Relaxed structures: TaNi9Sb2

One point defect at a time was put into TaNi9Sb2: Ni vacancy (site 1 of 4); Ni vacancy (site 3 of 4). The perfect cell has 48 atoms. Its lattice was held, and the atoms relaxed.

TaNi9Sb2 (P4/mmm), relaxed in r2SCAN:
{"group": "P4/mmm", "cell": {"a": 3.672, "c": 11.048}, "sites": [["Ni", "1c", 0.5, 0.5, 0], ["Ni", "2e", 0, 0.5, 0.5], ["Ni", "2h", 0.5, 0.5, 0.3288], ["Ni", "4i", 0, 0.5, 0.1596], ["Sb", "2g", 0, 0, 0.3338], ["Ta", "1a", 0, 0, 0]]}

TaNi9Sb2 (P4/mmm), relaxed in PBEsol:
{"group": "P4/mmm", "cell": {"a": 3.66, "c": 11.009}, "sites": [["Ni", "1c", 0.5, 0.5, 0], ["Ni", "2e", 0, 0.5, 0.5], ["Ni", "2h", 0.5, 0.5, 0.3289], ["Ni", "4i", 0, 0.5, 0.1598], ["Sb", "2g", 0, 0, 0.3339], ["Ta", "1a", 0, 0, 0]]}

A neutral Ni vacancy (site 1 of 4) in TaNi9Sb2 (P4/mmm), 48-atom cell, relaxed in r2SCAN:
{"group": "I4/mmm", "cell": {"a": 7.343, "c": 22.095}, "sites": [["Ni", "2b", 0, 0, 0.5], ["Ni", "4c", 0, 0.5, 0], ["Ni", "4e", 0, 0, 0.1634], ["Ni", "4e", 0, 0, 0.3363], ["Ni", "8g", 0, 0.5, 0.1651], ["Ni", "16n", 0, 0.2496, 0.2498], ["Ni", "16n", 0, 0.2501, 0.0801], ["Ni", "16n", 0, 0.2504, 0.4212], ["Sb", "16m", 0.2493, 0.2493, 0.3333], ["Ta", "8h", 0.2438, 0.2438, 0]]}

A neutral Ni vacancy (site 1 of 4) in TaNi9Sb2 (P4/mmm), 48-atom cell, relaxed in PBEsol:
{"group": "I4/mmm", "cell": {"a": 7.319, "c": 22.019}, "sites": [["Ni", "2a", 0, 0, 0], ["Ni", "4c", 0, 0.5, 0], ["Ni", "4e", 0, 0, 0.1638], ["Ni", "4e", 0, 0, 0.3366], ["Ni", "8g", 0, 0.5, 0.165], ["Ni", "16n", 0, 0.2495, 0.2502], ["Ni", "16n", 0, 0.25, 0.4198], ["Ni", "16n", 0, 0.2504, 0.0789], ["Sb", "16m", 0.2493, 0.2493, 0.1667], ["Ta", "8h", 0.2438, 0.2438, 0.5]]}

A neutral Ni vacancy (site 3 of 4) in TaNi9Sb2 (P4/mmm), 48-atom cell, relaxed in r2SCAN:
{"group": "I4mm", "cell": {"a": 7.343, "c": 22.095}, "sites": [["Ni", "2a", 0, 0, 0.0854], ["Ni", "2a", 0, 0, 0.2511], ["Ni", "2a", 0, 0, 0.5842], ["Ni", "2a", 0, 0, 0.7501], ["Ni", "2a", 0, 0, 0.9145], ["Ni", "4b", 0, 0.5, 0.0874], ["Ni", "4b", 0, 0.5, 0.2491], ["Ni", "4b", 0, 0.5, 0.4143], ["Ni", "8d", 0, 0.2492, 0.6701], ["Ni", "8d", 0, 0.2494, 0.1702], ["Ni", "8d", 0, 0.2499, 0.9997], ["Ni", "8d", 0, 0.2506, 0.8298], ["Ni", "8d", 0, 0.2547, 0.33], ["Ni", "8d", 0, 0.2555, 0.5001], ["Sb", "8c", 0.2444, 0.2444, 0.4167], ["Sb", "8c", 0.25, 0.25, 0.0828], ["Ta", "8c", 0.2497, 0.2497, 0.2503]]}

A neutral Ni vacancy (site 3 of 4) in TaNi9Sb2 (P4/mmm), 48-atom cell, relaxed in PBEsol:
{"group": "I4mm", "cell": {"a": 7.319, "c": 22.019}, "sites": [["Ni", "2a", 0, 0, 0.0852], ["Ni", "2a", 0, 0, 0.2509], ["Ni", "2a", 0, 0, 0.5844], ["Ni", "2a", 0, 0, 0.7502], ["Ni", "2a", 0, 0, 0.9145], ["Ni", "4b", 0, 0.5, 0.0872], ["Ni", "4b", 0, 0.5, 0.2491], ["Ni", "4b", 0, 0.5, 0.4144], ["Ni", "8d", 0, 0.2492, 0.67], ["Ni", "8d", 0, 0.2495, 0.1701], ["Ni", "8d", 0, 0.2497, 0.9995], ["Ni", "8d", 0, 0.2506, 0.83], ["Ni", "8d", 0, 0.2541, 0.33], ["Ni", "8d", 0, 0.2551, 0.5003], ["Sb", "8c", 0.2438, 0.2438, 0.4168], ["Sb", "8c", 0.2498, 0.2498, 0.0828], ["Ta", "8c", 0.2498, 0.2498, 0.2503]]}
